Crystal record: Cu2CdGeS4 (Ama2)

Cu2CdGeS4 was modelled from Cu2HgGeS4 (I-42m) by rearranging the Cu and Ge atoms into a pattern of space group Ama2, then replacing Hg by Cd.

The geometry is from r2SCAN (VASP, 500 eV cutoff) under symmetry constraints. Single-point runs followed with the hybrid HSE06 (VASP). Values from PBEsol (Quantum ESPRESSO) follow a separate relaxation.

Computing times, on virtual CPUs of a shared Intel Xeon server
Method | k-points | One run
r2SCAN (VASP) | 5×5×4 | not given
r2SCAN (GPAW) | 5×5×4 | 19 min on 8 CPUs
PBEsol (Quantum ESPRESSO) | 5×5×4 | not given
MGGAC (VASP) | 5×5×4 | not given
HSE06 (VASP) | 6×6×4 | not given
One run is the wall time to compute the 16-atom cell from scratch, at fixed geometry with those k-points, plus any analysis of its bands, orbitals and charges, which differs between methods. HSE06 (VASP) takes its exact exchange from every second k-point along each axis.

The formation energy's elemental references include the S8 molecule. HSE06 tends to make a metal's bands too wide and its moments too large, so a GGA is often nearer to measurement. The density of states is a broadened average over interpolated bands, and can be 20% or more from the value at the Fermi level itself.

{"space_group": "Ama2 (No. 40)", "abc_angstrom": [8.051, 7.608, 10.523], "angles": [90, 90, 90], "sites": [["S", "4b", 0.25, 0.4787, 0.1031], ["S", "4b", 0.25, 0.0185, 0.1193], ["S", "8c", 0.0188, 0.2535, 0.3806], ["Cu", "4a", 0, 0, 0.5071], ["Ge", "4a", 0, 0, 0.0024], ["Cu", "4b", 0.25, 0.2721, 0.255], ["Cd", "4b", 0.25, 0.2254, 0.752]]}

Formation energy (eV/atom): r2SCAN gives −0.415, PBEsol gives −0.347
Volume per atom (Å³): r2SCAN gives 20.14, PBEsol gives 19.63
Density of states within 0.4 eV of E_F (states/eV per atom): r2SCAN gives 0.37, HSE06 gives 0.25, PBEsol gives 0.36

It has no band gap in r2SCAN, and the states at the Fermi level are mainly Cu d and S p. It has none in HSE06 either.

A sample of this composition has been made, with a cell that fits Pmn21 (quoted by Brik et al., 2013).

At 0 K, the machine-learned potential MACE-MPA-0 finds it unstable, with imaginary vibration at the zone centre (down to 146i cm⁻¹).